Relaxed structures: Ga6Al2N5P3

In Ga6Al2N5P3, one P atom in 6 (site 3 of 3) was replaced by Si, As or Sn. All runs used one cell of 32 atoms, in which the atoms and the lattice relaxed.

Ga6Al2N5P3 (Cm), relaxed in HSE06:
{"group": "Cm", "cell": {"a": 12.766, "b": 3.41, "c": 11.785, "beta": 117.75}, "sites": [["Al", "2a", 0.0016, 0.5, 0.6059], ["Al", "2a", 0.2805, 0, 0.3103], ["Ga", "2a", 0.2405, 0, 0.7854], ["Ga", "2a", 0.2628, 0.5, 0.0504], ["Ga", "2a", 0.271, 0.5, 0.5463], ["Ga", "2a", 0.4752, 0, 0.0667], ["Ga", "2a", 0.478, 0.5, 0.8057], ["Ga", "2a", 0.4849, 0.5, 0.327], ["N", "2a", 0.055, 0, 0.6924], ["N", "2a", 0.3022, 0.5, 0.7337], ["N", "2a", 0.3039, 0, 0.9843], ["N", "2a", 0.313, 0.5, 0.245], ["N", "2a", 0.3316, 0, 0.4993], ["P", "2a", 0.0595, 0.5, 0.9375], ["P", "2a", 0.0698, 0.5, 0.4609], ["P", "2a", 0.0704, 0, 0.1993]]}

Si substituting for P (site 3 of 3) in Ga6Al2N5P3 (Cm), 1 in 6, relaxed in r2SCAN:
32
Lattice="6.4488 1.6769 0.0447 -0.0007 6.7101 0.0008 0.8347 -1.6764 10.5271" pbc="T T T"
Ga 3.11 5.04 0.548
Ga 3.117 1.67 0.569
Ga 5.718 3.364 0.722
Ga 5.776 6.702 0.734
P 6.225 1.68 2.164
P 6.235 5.029 2.174
N 2.686 1.675 2.638
N 2.669 5.037 2.596
Al 1.872 0.006 3.28
Al 1.882 3.35 3.28
Ga 4.43 1.667 3.483
Ga 4.417 5.044 3.461
P 4.769 3.362 4.884
P 4.757 6.703 4.911
N 1.477 -0.001 5.259
N 1.482 3.358 5.253
Ga 6.865 3.359 5.781
Ga 6.862 6.706 5.78
Al 3.059 0 6.396
Al 3.07 3.355 6.373
N 3.274 1.691 7.302
N 3.27 5.019 7.303
N 6.226 3.364 7.742
N 6.214 6.701 7.745
Ga 5.141 1.682 8.306
Ga 5.139 5.029 8.297
Ga 1.629 1.644 8.437
Ga 1.617 5.067 8.427
P 1.954 3.363 9.887
Si 1.956 -0.009 9.974
N 4.828 1.695 10.396
N 4.887 5.017 10.392

Si substituting for P (site 3 of 3) in Ga6Al2N5P3 (Cm), 1 in 6, relaxed in PBEsol:
32
Lattice="6.4544 1.671 0.0498 -0.0007 6.6867 0.0008 0.8437 -1.6706 10.5181" pbc="T T T"
Ga 3.12 1.661 0.579
Ga 3.103 5.025 0.551
Ga 5.703 3.353 0.718
Ga 5.774 6.677 0.731
P 6.248 1.676 2.167
P 6.26 5.009 2.178
N 2.698 1.669 2.63
N 2.675 5.02 2.587
Al 1.889 0.006 3.286
Al 1.901 3.339 3.287
Ga 4.427 5.027 3.445
Ga 4.443 1.66 3.474
P 4.779 3.354 4.886
P 4.766 6.676 4.915
N 1.484 -0.001 5.256
N 1.49 3.346 5.252
Ga 6.879 3.348 5.782
Ga 6.877 6.682 5.779
Al 3.064 0 6.402
Al 3.077 3.344 6.379
N 3.289 1.685 7.308
N 3.285 5.002 7.309
N 6.232 3.352 7.737
N 6.219 6.679 7.737
Ga 5.147 1.676 8.298
Ga 5.147 5.012 8.291
Ga 1.629 1.632 8.427
Ga 1.615 5.055 8.413
P 1.961 3.354 9.878
Si 1.963 -0.012 9.98
N 4.826 1.688 10.386
N 4.893 5.001 10.385

Si substituting for P (site 3 of 3) in Ga6Al2N5P3 (Cm), 1 in 6, relaxed in HSE06:
32
Lattice="6.4511 1.6751 0.0462 -0.0006 6.7028 0.0008 0.8373 -1.6746 10.5311" pbc="T T T"
Ga 3.129 1.667 0.578
Ga 3.115 5.035 0.551
Ga 5.707 3.359 0.73
Ga 5.773 6.695 0.74
P 6.234 1.678 2.169
P 6.247 5.024 2.177
N 2.695 1.673 2.637
N 2.674 5.032 2.592
Al 1.88 0.007 3.28
Al 1.891 3.346 3.282
Ga 4.433 1.665 3.491
Ga 4.419 5.038 3.46
P 4.769 3.362 4.891
P 4.759 6.691 4.918
N 1.478 -0.001 5.26
N 1.484 3.354 5.255
Ga 6.872 3.356 5.779
Ga 6.87 6.699 5.777
Al 3.062 0 6.395
Al 3.072 3.352 6.375
N 3.272 1.688 7.309
N 3.268 5.015 7.31
N 6.227 3.359 7.743
N 6.215 6.696 7.745
Ga 5.142 1.68 8.308
Ga 5.143 5.024 8.299
Ga 1.624 1.638 8.432
Ga 1.613 5.066 8.419
P 1.956 3.361 9.894
Si 1.959 -0.011 9.997
N 4.828 1.693 10.396
N 4.89 5.012 10.394

As substituting for P (site 3 of 3) in Ga6Al2N5P3 (Cm), 1 in 6, relaxed in r2SCAN:
32
Lattice="6.4029 1.709 0.0436 0 6.8359 0 0.8274 -1.7089 10.4682" pbc="T T T"
Ga 3.084 5.131 0.545
Ga 3.132 1.704 0.579
Ga 5.734 6.829 0.732
Ga 5.689 3.426 0.782
P 6.179 1.698 2.133
P 6.189 5.139 2.143
N 2.648 1.706 2.599
N 2.639 5.13 2.584
Al 1.854 0.001 3.259
Al 1.863 3.417 3.259
Ga 4.393 1.698 3.47
Ga 4.384 5.138 3.453
P 4.731 3.423 4.837
P 4.719 6.83 4.867
N 1.458 0 5.232
N 1.464 3.418 5.227
Ga 6.818 3.42 5.754
Ga 6.818 6.834 5.755
Al 3.051 3.418 6.341
Al 3.035 0 6.363
N 3.25 1.718 7.25
N 3.242 5.118 7.251
N 6.178 3.426 7.71
N 6.172 6.828 7.712
Ga 5.095 5.125 8.247
Ga 5.106 1.711 8.254
Ga 1.626 1.741 8.411
Ga 1.619 5.095 8.411
As 1.951 -0.001 9.833
P 1.944 3.419 9.816
N 4.81 1.716 10.344
N 4.826 5.12 10.336

As substituting for P (site 3 of 3) in Ga6Al2N5P3 (Cm), 1 in 6, relaxed in PBEsol:
32
Lattice="6.4099 1.7017 0.0478 -0.0002 6.8076 0.0002 0.8352 -1.7017 10.4706" pbc="T T T"
Ga 3.137 1.697 0.588
Ga 3.085 5.11 0.553
Ga 5.727 6.799 0.725
Ga 5.68 3.413 0.781
P 6.201 1.688 2.141
P 6.212 5.121 2.152
N 2.656 1.699 2.597
N 2.646 5.109 2.58
Al 1.874 0 3.27
Al 1.884 3.404 3.271
Ga 4.393 5.119 3.446
Ga 4.402 1.689 3.466
P 4.742 3.411 4.843
P 4.729 6.801 4.877
N 1.465 0 5.233
N 1.472 3.404 5.229
Ga 6.835 3.406 5.756
Ga 6.835 6.805 5.757
Al 3.039 0 6.376
Al 3.057 3.404 6.35
N 3.261 1.711 7.262
N 3.253 5.097 7.263
N 6.184 3.412 7.709
N 6.178 6.8 7.712
Ga 5.104 5.104 8.248
Ga 5.117 1.704 8.256
Ga 1.624 1.735 8.402
Ga 1.615 5.072 8.402
As 1.956 -0.002 9.848
P 1.949 3.405 9.829
N 4.811 1.709 10.347
N 4.829 5.099 10.338

As substituting for P (site 3 of 3) in Ga6Al2N5P3 (Cm), 1 in 6, relaxed in HSE06:
32
Lattice="6.4017 1.7094 0.0455 0 6.8373 0.0001 0.8304 -1.7092 10.4649" pbc="T T T"
Ga 3.086 5.132 0.546
Ga 3.135 1.705 0.58
Ga 5.73 6.83 0.732
Ga 5.684 3.427 0.784
P 6.184 1.698 2.137
P 6.195 5.141 2.147
N 2.651 1.706 2.596
N 2.641 5.131 2.58
Al 1.859 0.001 3.26
Al 1.869 3.418 3.261
Ga 4.39 1.697 3.469
Ga 4.382 5.14 3.451
P 4.73 3.424 4.839
P 4.718 6.831 4.87
N 1.459 0 5.233
N 1.465 3.419 5.229
Ga 6.823 3.421 5.753
Ga 6.823 6.835 5.754
Al 3.053 3.419 6.342
Al 3.036 0 6.365
N 3.251 1.718 7.252
N 3.243 5.119 7.252
N 6.175 3.426 7.706
N 6.17 6.83 7.709
Ga 5.095 5.126 8.243
Ga 5.107 1.711 8.251
Ga 1.624 1.74 8.406
Ga 1.616 5.097 8.406
As 1.954 -0.001 9.831
P 1.948 3.419 9.811
N 4.81 1.716 10.34
N 4.827 5.121 10.332

Sn substituting for P (site 3 of 3) in Ga6Al2N5P3 (Cm), 1 in 6, relaxed in r2SCAN:
32
Lattice="6.5102 1.6796 0.0458 -0.0025 6.7279 0.0014 0.8439 -1.6802 10.6405" pbc="T T T"
Ga 3.154 5.063 0.56
Ga 3.296 1.656 0.668
Ga 5.868 6.698 0.753
Ga 5.697 3.397 0.868
P 6.259 1.656 2.212
P 6.298 5.074 2.25
N 2.695 5.058 2.624
N 2.738 1.673 2.707
Al 1.883 0.008 3.312
Al 1.914 3.358 3.316
Ga 4.446 5.083 3.506
Ga 4.48 1.643 3.573
P 4.818 3.384 4.91
P 4.778 6.703 5.008
N 1.478 -0.003 5.302
N 1.496 3.369 5.29
Ga 6.919 3.371 5.808
Ga 6.913 6.718 5.806
Al 3.107 3.364 6.39
Al 3.056 0 6.464
N 3.292 1.713 7.348
N 3.276 5.013 7.349
N 6.265 3.389 7.794
N 6.241 6.702 7.804
Ga 1.618 1.733 8.424
Ga 5.202 1.69 8.395
Ga 1.593 4.994 8.409
Ga 5.171 5.038 8.37
P 1.985 3.379 9.987
Sn 2.018 -0.018 10.125
N 4.877 1.717 10.542
N 4.982 5.01 10.52

Sn substituting for P (site 3 of 3) in Ga6Al2N5P3 (Cm), 1 in 6, relaxed in PBEsol:
32
Lattice="6.5144 1.6735 0.0503 -0.0026 6.7038 0.0017 0.8518 -1.6737 10.6215" pbc="T T T"
Ga 3.147 5.048 0.561
Ga 3.304 1.649 0.674
Ga 5.865 6.671 0.743
Ga 5.682 3.392 0.867
P 6.276 1.649 2.211
P 6.321 5.061 2.256
N 2.7 5.041 2.609
N 2.75 1.667 2.695
Al 1.896 0.008 3.312
Al 1.936 3.347 3.319
Ga 4.452 5.07 3.486
Ga 4.491 1.631 3.565
P 4.827 3.376 4.902
P 4.784 6.672 5.013
N 1.485 -0.002 5.294
N 1.505 3.357 5.284
Ga 6.931 3.36 5.804
Ga 6.926 6.694 5.798
Al 3.115 3.351 6.39
Al 3.058 0.001 6.47
N 3.31 1.707 7.35
N 3.291 4.995 7.351
N 6.267 3.376 7.78
N 6.241 6.68 7.788
Ga 1.616 1.721 8.409
Ga 5.204 1.684 8.378
Ga 1.587 4.98 8.388
Ga 5.172 5.02 8.354
P 1.992 3.369 9.97
Sn 2.025 -0.023 10.123
N 4.876 1.712 10.518
N 4.986 4.993 10.498

Sn substituting for P (site 3 of 3) in Ga6Al2N5P3 (Cm), 1 in 6, relaxed in HSE06:
32
Lattice="6.5153 1.677 0.046 -0.0024 6.7167 0.0024 0.8444 -1.6758 10.6423" pbc="T T T"
Ga 3.159 5.057 0.56
Ga 3.307 1.655 0.668
Ga 5.869 6.69 0.752
Ga 5.69 3.396 0.873
P 6.266 1.655 2.218
P 6.308 5.071 2.256
N 2.7 5.051 2.619
N 2.744 1.671 2.703
Al 1.889 0.009 3.312
Al 1.923 3.353 3.317
Ga 4.446 5.077 3.503
Ga 4.479 1.64 3.576
P 4.819 3.381 4.917
P 4.779 6.691 5.017
N 1.479 -0.001 5.303
N 1.498 3.364 5.292
Ga 6.929 3.367 5.807
Ga 6.923 6.708 5.802
Al 3.108 3.358 6.394
Al 3.057 0.001 6.466
N 3.29 1.71 7.355
N 3.275 5.006 7.356
N 6.269 3.381 7.794
N 6.245 6.694 7.801
Ga 1.617 1.719 8.426
Ga 5.208 1.688 8.393
Ga 1.589 4.993 8.403
Ga 5.179 5.031 8.369
P 1.987 3.375 9.988
Sn 2.017 -0.027 10.146
N 4.879 1.717 10.538
N 4.987 5.004 10.518
